LaAgW2O8 (I-4)

LaAgW2O8 was built from LaAgMo2O8 (I-4) by replacing Mo by W.

The geometry is from r2SCAN (VASP, 520 eV cutoff) under symmetry constraints. Values from the hybrid HSE06 (VASP), PBEsol (Quantum ESPRESSO) and the machine-learned potential PET-OMat-S follow a separate relaxation.

Computing times, on virtual CPUs of a shared Intel Xeon server
Method | k-points | One run
r2SCAN (VASP) | 6×6×6 | not given
r2SCAN (GPAW) | 6×6×6 | 60 min on 8 CPUs
PBEsol (Quantum ESPRESSO) | 6×6×6 | not given
r2SCAN+rVV10 (VASP) | 6×6×6 | not given
LMBJ (VASP) | 6×6×6 | not given
HSE06 (VASP) | 3×3×3 | not given
HSE12s (VASP) | 3×3×3 | not given
PET-OMat-S | n/a | under 1 s on 1 CPU
One run is the wall time to compute the 12-atom cell from scratch, at fixed geometry with those k-points, plus any analysis of its bands, orbitals and charges, which differs between methods. Semilocal runs correct the energies, forces and stresses of HSE06 (VASP) for a coarse k-mesh, and a single run's time leaves them out.

Spin-orbit coupling is left out of the properties listed below, though the crystal holds W. The HSE06 k-mesh is coarse, which can put its gap about 0.05 eV off.

Tetragonal, I-4 (No. 82), with a = 5.402 Å, c = 11.552 Å
O 8g (0.356, 0.267, 0.0882), 8g (0.235, 0.346, 0.3336)
W 2b (0, 0, 1/2), 2c (0, 1/2, 1/4)
Ag 2a (0, 0, 0)
La 2d (1/2, 0, 1/4)

La has 8 O at 2.48 to 2.54 Å; Ag has 8 O at 2.54 to 2.61 Å; W has 4 O at 1.80 Å.

Band gap (eV): r2SCAN gives 3.24, HSE06 gives 4.77, PBEsol gives 2.79
Formation energy (eV/atom): r2SCAN gives −2.470, HSE06 gives −2.302, PBEsol gives −2.268
Volume per atom (Å³): r2SCAN gives 14.04, HSE06 gives 14.26, PBEsol gives 13.69, PET-OMat-S gives 14.63
Bulk modulus (GPa): PET-OMat-S gives 69

In r2SCAN the gap is nearly direct; the valence edge is mainly Ag d; the conduction edge is mainly W d.

At 0 K, PET-OMat-S finds no imaginary vibration at the zone centre.